Relaxed structures: Ti3GeO8

In Ti3GeO8, one Ti atom in 12 (site 1 of 2) was replaced by Nb or Ta. All runs used one cell of 48 atoms, in which the atoms and the lattice relaxed.

Nb substituting for Ti (site 1 of 2) in Ti3GeO8 (P-4m2), 1 in 12, spin-polarized, relaxed in r2SCAN:
48
Lattice="0 7.4944 0 -7.5166 0 0 3.7583 3.7472 9.6459" pbc="T T T"
Ti -1.879 1.843 0.081
Ti -1.879 5.651 0.081
O -3.763 1.881 0.443
O 0.005 1.881 0.443
O -3.763 5.614 0.443
O 0.005 5.614 0.443
O -5.637 1.883 2.003
O -1.879 1.879 2.014
O -5.637 5.611 2.003
O -1.879 5.616 2.014
Ti -3.776 1.883 2.441
Ti 0.018 1.883 2.441
Ti -3.776 5.611 2.441
Ti 0.018 5.611 2.441
O -3.755 7.494 2.915
O -0.003 7.494 2.915
O -3.762 3.747 2.953
O 0.003 3.747 2.953
O -3.761 1.867 4.442
O 0.003 1.867 4.442
O -3.761 5.628 4.442
O 0.003 5.628 4.442
Ge -3.753 3.747 4.828
Ge -0.005 3.747 4.828
Ge -3.727 7.494 4.773
Ge -0.031 7.494 4.773
O -1.879 3.747 5.201
O 1.879 3.747 5.207
O -1.879 7.494 5.189
O 1.879 7.494 5.171
O -3.763 3.747 6.704
O 0.005 3.747 6.704
O -3.756 7.494 6.672
O -0.002 7.494 6.672
Ti -1.879 3.747 7.199
Ti 1.879 3.747 7.195
Ti -1.879 7.494 7.205
Nb 1.879 7.494 7.211
O -1.879 5.626 7.635
O -1.879 9.363 7.635
O 1.879 5.612 7.663
O 1.879 9.377 7.663
O -1.879 3.747 9.202
O 1.879 3.747 9.228
O -1.879 7.494 9.191
O 1.879 7.494 9.232
Ti -1.879 5.618 9.643
Ti -1.879 9.371 9.643

Nb substituting for Ti (site 1 of 2) in Ti3GeO8 (P-4m2), 1 in 12, spin-polarized, relaxed in PBEsol:
48
Lattice="0 7.4852 0 -7.5056 0 0 3.7528 3.7426 9.6559" pbc="T T T"
Ti -1.876 1.841 0.081
Ti -1.876 5.644 0.081
O -3.758 1.878 0.437
O 0.005 1.878 0.437
O -3.758 5.608 0.437
O 0.005 5.608 0.437
O -5.629 1.882 1.995
O -1.876 1.879 2.008
O -5.629 5.603 1.995
O -1.876 5.607 2.008
Ti -3.771 1.881 2.428
Ti 0.018 1.881 2.428
Ti -3.771 5.604 2.428
Ti 0.018 5.604 2.428
O -3.756 3.743 2.945
O 0.004 3.743 2.945
O -3.75 7.485 2.905
O -0.003 7.485 2.905
O -3.757 1.865 4.425
O 0.004 1.865 4.425
O -3.757 5.62 4.425
O 0.004 5.62 4.425
Ge -3.748 3.743 4.834
Ge -0.005 3.743 4.834
Ge -3.724 7.485 4.777
Ge -0.029 7.485 4.777
O -1.876 3.743 5.227
O 1.876 3.743 5.233
O -1.876 7.485 5.216
O 1.876 7.485 5.195
O -3.757 3.743 6.722
O 0.005 3.743 6.722
O -3.751 7.485 6.691
O -0.002 7.485 6.691
Ti -1.876 3.743 7.223
Ti 1.876 3.743 7.219
Ti -1.876 7.485 7.227
Nb 1.876 7.485 7.234
O -1.876 5.619 7.652
O 1.876 5.604 7.683
O -1.876 9.351 7.652
O 1.876 9.367 7.683
O -1.876 3.743 9.217
O 1.876 3.743 9.244
O -1.876 7.485 9.208
O 1.876 7.485 9.248
Ti -1.876 5.611 9.652
Ti -1.876 9.359 9.652

Nb substituting for Ti (site 1 of 2) in Ti3GeO8 (P-4m2), 1 in 12, spin-polarized, relaxed in r2SCAN+D3(BJ)-ATM:
48
Lattice="0 7.4856 0 -7.5072 0 0 3.7536 3.7428 9.6177" pbc="T T T"
Ti -1.877 1.841 0.082
Ti -1.877 5.645 0.082
O -3.758 1.879 0.438
O 0.005 1.879 0.438
O -3.758 5.606 0.438
O 0.005 5.606 0.438
O -5.63 1.881 2
O -1.877 1.877 2.011
O -5.63 5.605 2
O -1.877 5.609 2.011
Ti -3.772 1.881 2.434
Ti 0.018 1.881 2.434
Ti -3.772 5.604 2.434
Ti 0.018 5.604 2.434
O -3.757 3.743 2.942
O 0.003 3.743 2.942
O -3.751 7.486 2.903
O -0.003 7.486 2.903
O -3.757 1.865 4.433
O 0.003 1.865 4.433
O -3.757 5.621 4.433
O 0.003 5.621 4.433
Ge -3.748 3.743 4.814
Ge -0.005 3.743 4.814
Ge -3.723 7.486 4.758
Ge -0.031 7.486 4.758
O -1.877 3.743 5.183
O 1.877 3.743 5.189
O -1.877 7.486 5.17
O 1.877 7.486 5.152
O -3.758 3.743 6.687
O 0.005 3.743 6.687
O -3.751 7.486 6.654
O -0.002 7.486 6.654
Ti -1.877 3.743 7.179
Ti 1.877 3.743 7.174
Ti -1.877 7.486 7.184
Nb 1.877 7.486 7.19
O -1.877 5.619 7.609
O 1.877 5.605 7.639
O -1.877 9.352 7.609
O 1.877 9.366 7.639
O -1.877 3.743 9.178
O 1.877 3.743 9.205
O -1.877 7.486 9.167
O 1.877 7.486 9.208
Ti -1.877 5.611 9.614
Ti -1.877 9.36 9.614

Ta substituting for Ti (site 1 of 2) in Ti3GeO8 (P-4m2), 1 in 12, spin-polarized, relaxed in r2SCAN:
48
Lattice="0 7.4978 0 -7.5205 0 0 3.7603 3.7489 9.6375" pbc="T T T"
Ti -1.88 1.841 0.081
Ti -1.88 5.656 0.081
O -3.765 1.881 0.442
O 0.004 1.881 0.442
O -3.765 5.617 0.442
O 0.004 5.617 0.442
O -5.64 1.883 2.004
O -1.88 1.881 2.012
O -5.64 5.615 2.004
O -1.88 5.617 2.012
Ti -3.778 1.884 2.438
Ti 0.018 1.884 2.438
Ti -3.778 5.614 2.438
Ti 0.018 5.614 2.438
O -3.755 7.498 2.912
O -0.005 7.498 2.912
O -3.763 3.749 2.95
O 0.003 3.749 2.95
O -3.762 1.867 4.441
O 0.002 1.867 4.441
O -3.762 5.631 4.441
O 0.002 5.631 4.441
Ge -3.753 3.749 4.823
Ge -0.007 3.749 4.823
Ge -3.726 7.498 4.77
Ge -0.034 7.498 4.77
O -1.88 3.749 5.196
O 1.88 3.749 5.199
O -1.88 7.498 5.19
O 1.88 7.498 5.17
O -3.766 3.749 6.697
O 0.006 3.749 6.697
O -3.76 7.498 6.675
O 0 7.498 6.675
Ti -1.88 3.749 7.194
Ti 1.88 3.749 7.182
Ti -1.88 7.498 7.207
Ta 1.88 7.498 7.203
O -1.88 5.628 7.627
O 1.88 5.614 7.647
O -1.88 9.367 7.627
O 1.88 9.382 7.647
O -1.88 3.749 9.194
O 1.88 3.749 9.216
O -1.88 7.498 9.186
O 1.88 7.498 9.213
Ti -1.88 5.619 9.635
Ti -1.88 9.377 9.635

Ta substituting for Ti (site 1 of 2) in Ti3GeO8 (P-4m2), 1 in 12, spin-polarized, relaxed in PBEsol:
48
Lattice="0 7.4879 0 -7.5121 0 0 3.756 3.7439 9.6483" pbc="T T T"
Ti -5.634 1.868 -0.001
Ti -5.634 5.62 -0.001
Ti -1.878 1.839 0.085
Ti -1.878 5.649 0.085
O -3.761 1.877 0.435
O 0.005 1.877 0.435
O -3.761 5.611 0.435
O 0.005 5.611 0.435
O -5.634 1.882 1.995
O -1.878 1.88 2.007
O -5.634 5.606 1.995
O -1.878 5.607 2.007
Ti -3.774 1.882 2.425
Ti 0.018 1.882 2.425
Ti -3.774 5.606 2.425
Ti 0.018 5.606 2.425
O -3.76 3.744 2.942
O 0.004 3.744 2.942
O -3.751 7.488 2.903
O -0.005 7.488 2.903
O -3.759 1.865 4.424
O 0.003 1.865 4.424
O -3.759 5.623 4.424
O 0.003 5.623 4.424
Ge -3.75 3.744 4.828
Ge -0.006 3.744 4.828
Ge -3.724 7.488 4.773
Ge -0.033 7.488 4.773
O -1.878 3.744 5.223
O 1.878 3.744 5.226
O -1.878 7.488 5.217
O 1.878 7.488 5.192
O -3.762 3.744 6.717
O 0.006 3.744 6.717
O -3.755 7.488 6.693
O -0.001 7.488 6.693
Ti -1.878 3.744 7.217
Ti 1.878 3.744 7.207
Ti -1.878 7.488 7.228
Ta 1.878 7.488 7.225
O -1.878 5.621 7.645
O -1.878 9.355 7.645
O 1.878 5.604 7.67
O 1.878 9.372 7.67
O -1.878 3.744 9.21
O 1.878 3.744 9.233
O -1.878 7.488 9.202
O 1.878 7.488 9.234

Ta substituting for Ti (site 1 of 2) in Ti3GeO8 (P-4m2), 1 in 12, spin-polarized, relaxed in r2SCAN+D3(BJ)-ATM:
48
Lattice="0 7.4888 0 -7.5111 0 0 3.7556 3.7444 9.6094" pbc="T T T"
Ti -1.878 1.839 0.081
Ti -1.878 5.65 0.081
O -3.76 1.879 0.438
O 0.004 1.879 0.438
O -3.76 5.61 0.438
O 0.004 5.61 0.438
O -5.633 1.88 2
O -1.878 1.878 2.01
O -5.633 5.608 2
O -1.878 5.61 2.01
Ti -3.774 1.882 2.431
Ti 0.018 1.882 2.431
Ti -3.774 5.607 2.431
Ti 0.018 5.607 2.431
O -3.759 3.744 2.939
O 0.003 3.744 2.939
O -3.75 7.489 2.9
O -0.005 7.489 2.9
O -3.758 1.865 4.431
O 0.002 1.865 4.431
O -3.758 5.624 4.431
O 0.002 5.624 4.431
Ge -3.749 3.744 4.809
Ge -0.007 3.744 4.809
Ge -3.722 7.489 4.755
Ge -0.034 7.489 4.755
O -1.878 3.744 5.178
O 1.878 3.744 5.181
O -1.878 7.489 5.171
O 1.878 7.489 5.151
O -3.761 3.744 6.681
O 0.006 3.744 6.681
O -3.755 7.489 6.657
O -0.001 7.489 6.657
Ti -1.878 3.744 7.173
Ti 1.878 3.744 7.162
Ti -1.878 7.489 7.186
Ta 1.878 7.489 7.182
O -1.878 5.622 7.602
O 1.878 5.606 7.624
O -1.878 9.356 7.602
O 1.878 9.371 7.624
O -1.878 3.744 9.171
O 1.878 3.744 9.193
O -1.878 7.489 9.162
O 1.878 7.489 9.19
Ti -1.878 5.612 9.607
Ti -1.878 9.365 9.607
